Relaxed structures: GeC

In GeC, one Ge atom in 15 (site 5 of 5) was replaced by Al, In or Sb. All runs used one cell of 30 atoms, in which the atoms and the lattice relaxed.

GeC (Cm), relaxed in r2SCAN (VASP):
{"group": "Cm", "cell": {"a": 5.59, "b": 3.228, "c": 13.349, "beta": 98.02}, "sites": [["C", "2a", 0.1, 0.5, 0.8002], ["C", "2a", 0.1334, 0, 0.4], ["C", "2a", 0.3666, 0.5, 0.5996], ["C", "2a", 0.4002, 0, 0.2004], ["C", "2a", 0.4999, 0.5, 0.9997], ["Ge", "2a", 0.0499, 0.5, 0.6498], ["Ge", "2a", 0.0834, 0, 0.2503], ["Ge", "2a", 0.3167, 0.5, 0.4499], ["Ge", "2a", 0.3499, 0, 0.05], ["Ge", "2a", 0.45, 0.5, 0.8501]]}

GeC (started in Cm), relaxed in PBEsol (GPAW) (doubtful: it relaxed to a cell whose proportions differ from the given one's by over 8%):
{"group": "R3m", "cell": {"a": 3.235, "c": 39.742}, "sites": [["C", "3a", 0, 0, 0.1333], ["C", "3a", 0, 0, 0.4001], ["C", "3a", 0, 0, 0.6001], ["C", "3a", 0, 0, 0.8665], ["C", "3a", 0, 0, 0.9999], ["Ge", "3a", 0, 0, 0.0834], ["Ge", "3a", 0, 0, 0.35], ["Ge", "3a", 0, 0, 0.5499], ["Ge", "3a", 0, 0, 0.8166], ["Ge", "3a", 0, 0, 0.95]]}

Al substituting for Ge (site 5 of 5) in GeC (Cm), 1 in 15, relaxed in r2SCAN (VASP):
30
Lattice="-0.0002 -5.5922 0.0008 4.8429 2.7963 0.0008 -1.6111 0.9302 13.2323" pbc="T T T"
C 1.613 -2.795 0.004
C 3.227 0.001 0.004
Ge 1.614 -2.796 1.996
Al 0 0 1.984
Ge 3.228 0 1.996
C 0 -3.704 2.653
C 1.635 -0.944 2.653
C 3.207 1.852 2.653
Ge 0.002 -3.723 4.614
Ge 1.622 -0.936 4.614
Ge 3.225 1.86 4.614
C 1.616 -2.797 5.308
C 0.002 -0.001 5.296
C 3.23 -0.001 5.308
Ge 1.617 -2.797 7.28
Ge 0.002 -0.001 7.273
Ge 3.231 -0.002 7.28
C 0.002 -1.865 7.939
C 3.231 -1.866 7.943
C 1.616 0.93 7.939
Ge 0.003 -1.865 9.922
Ge 3.231 -1.866 9.929
Ge 1.617 0.93 9.922
C 0.006 -3.727 10.577
C 1.613 -0.931 10.577
C 3.231 1.858 10.577
Ge -0.008 -3.735 12.581
Ge 1.627 -0.939 12.58
Ge 3.231 1.875 12.581
C 3.23 -1.865 13.219

Al substituting for Ge (site 5 of 5) in GeC (Cm), 1 in 15, relaxed in PBEsol (GPAW) (doubtful: it relaxed to a cell whose proportions differ from the given one's by over 8%):
30
Lattice="0.0001 -5.6052 0.0008 4.8543 2.8025 0.0008 -1.6149 0.9323 13.262" pbc="T T T"
C 1.617 -2.802 0.003
C 3.235 0 0.003
Ge 1.619 -2.803 1.998
Al 0.001 0 1.989
Ge 3.237 0 1.998
C 0 -3.712 2.659
C 1.639 -0.946 2.659
C 3.215 1.856 2.659
Ge 0.002 -3.732 4.626
Ge 1.625 -0.938 4.626
Ge 3.233 1.864 4.626
C 1.62 -2.803 5.32
C 0.001 -0.001 5.308
C 3.238 -0.001 5.32
Ge 1.621 -2.804 7.297
Ge 0.002 -0.001 7.29
Ge 3.238 -0.002 7.297
C 0.002 -1.869 7.957
C 3.239 -1.87 7.963
C 1.62 0.933 7.957
Ge 0.003 -1.869 9.944
Ge 1.62 0.932 9.944
Ge 3.239 -1.87 9.952
C 0.006 -3.736 10.601
C 1.617 -0.934 10.601
C 3.238 1.862 10.601
Ge -0.007 -3.744 12.608
Ge 1.63 -0.941 12.607
Ge 3.239 1.878 12.608
C 3.239 -1.87 13.248

In substituting for Ge (site 5 of 5) in GeC (Cm), 1 in 15, relaxed in r2SCAN (VASP):
30
Lattice="-0.0013 -5.6319 0.0007 4.8768 2.8171 0.0007 -1.6223 0.9366 13.3342" pbc="T T T"
Ge 1.625 -2.815 2.013
In 0 0 2.001
Ge 3.25 0 2.013
C 0 -3.59 2.736
C 1.769 -1.021 2.736
C 3.109 1.795 2.736
Ge 0.002 -3.725 4.691
Ge 1.654 -0.955 4.691
Ge 3.227 1.861 4.691
C 0.001 -0.001 5.327
C 1.627 -2.816 5.388
C 3.253 -0.001 5.388
Ge 0 0 7.325
Ge 1.629 -2.816 7.355
Ge 3.253 -0.003 7.355
C 0.001 -1.875 7.994
C 3.255 -1.879 8.011
C 1.625 0.936 7.994
Ge 0.002 -1.876 9.976
Ge 3.255 -1.879 10.004
Ge 1.626 0.936 9.976
C 0.015 -3.746 10.631
C 1.614 -0.932 10.631
C 3.252 1.86 10.631
Ge 0.004 -3.753 12.637
Ge 1.624 -0.938 12.637
Ge 3.253 1.873 12.637
C 3.253 -1.878 13.165
C 0.002 -1.878 13.333
C 1.628 0.938 13.333

In substituting for Ge (site 5 of 5) in GeC (Cm), 1 in 15, relaxed in PBEsol (GPAW) (doubtful: it relaxed to a cell whose proportions differ from the given one's by over 8%):
30
Lattice="-0.0011 -5.6405 0.0008 4.8843 2.8212 0.0008 -1.6245 0.9379 13.3547" pbc="T T T"
Ge 1.628 -2.82 2.01
In 0 0 2
Ge 3.256 0 2.01
C 0 -3.609 2.736
C 1.76 -1.016 2.736
C 3.125 1.804 2.736
Ge 0.002 -3.734 4.698
Ge 1.654 -0.955 4.698
Ge 3.235 1.865 4.698
C 0.001 -0.001 5.337
C 1.63 -2.821 5.394
C 3.258 -0.002 5.394
Ge 0 0 7.338
Ge 1.632 -2.82 7.368
Ge 3.258 -0.003 7.368
C 0.002 -1.878 8.007
C 3.261 -1.883 8.026
C 1.627 0.937 8.007
Ge 0.002 -1.879 9.994
Ge 3.26 -1.882 10.022
Ge 1.628 0.938 9.994
C 0.015 -3.752 10.65
C 1.617 -0.934 10.65
C 3.257 1.864 10.65
Ge 0.006 -3.758 12.658
Ge 1.625 -0.938 12.658
Ge 3.258 1.874 12.658
C 3.258 -1.881 13.194
C 0.002 -1.881 13.353
C 1.63 0.939 13.353

Sb substituting for Ge (site 5 of 5) in GeC (Cm), 1 in 15, spin-polarized, relaxed in r2SCAN (VASP):
30
Lattice="0.0002 -5.6414 -0.0001 4.8856 2.8205 -0.0001 -1.629 0.9405 13.3038" pbc="T T T"
Ge 1.629 -2.821 1.984
Sb 0 0 2.001
Ge 3.257 0 1.984
C 0.001 -3.641 2.712
C 1.732 -1 2.712
C 3.154 1.82 2.712
Ge 0 -3.735 4.713
Ge 1.65 -0.952 4.713
Ge 3.235 1.868 4.713
C -0.001 0.001 5.309
C 1.629 -2.82 5.358
C 3.257 0 5.358
Ge 1.63 -2.82 7.339
Ge -0.001 0.001 7.319
Ge 3.257 -0.001 7.339
C 0.001 -1.878 7.974
C 3.26 -1.882 7.984
C 1.627 0.938 7.974
Ge -0.001 -1.878 9.952
Ge 3.258 -1.881 9.969
Ge 1.626 0.94 9.952
C 0.006 -3.755 10.616
C 1.621 -0.936 10.616
C 3.255 1.872 10.616
Ge 0.022 -3.748 12.596
Ge 1.607 -0.928 12.595
Ge 3.257 1.855 12.596
C 3.257 -1.881 13.182
C 0 -1.88 13.298
C 1.628 0.94 13.298

Sb substituting for Ge (site 5 of 5) in GeC (Cm), 1 in 15, spin-polarized, relaxed in PBEsol (GPAW) (doubtful: it relaxed to a cell whose proportions differ from the given one's by over 8%):
30
Lattice="0.0016 -5.6485 0 4.8925 2.8228 0 -1.6312 0.9418 13.3163" pbc="T T T"
Ge 1.632 -2.825 1.984
Sb 0 0 2.002
Ge 3.262 -0.001 1.984
C 0.001 -3.661 2.711
C 1.721 -0.994 2.711
C 3.171 1.83 2.711
Ge 0 -3.743 4.717
Ge 1.649 -0.952 4.717
Ge 3.242 1.871 4.717
C -0.001 0 5.314
C 1.632 -2.824 5.36
C 3.262 -0.001 5.36
Ge 1.634 -2.825 7.347
Ge 0 0 7.325
Ge 3.263 -0.002 7.347
C 0.002 -1.88 7.982
C 3.267 -1.886 7.991
C 1.629 0.939 7.982
Ge 0 -1.88 9.964
Ge 3.264 -1.885 9.979
Ge 1.629 0.94 9.964
C 0.007 -3.761 10.628
C 1.626 -0.939 10.628
C 3.261 1.874 10.628
Ge 0.024 -3.753 12.61
Ge 1.611 -0.93 12.61
Ge 3.262 1.856 12.61
C 3.263 -1.884 13.207
C 0.001 -1.883 13.31
C 1.631 0.941 13.31
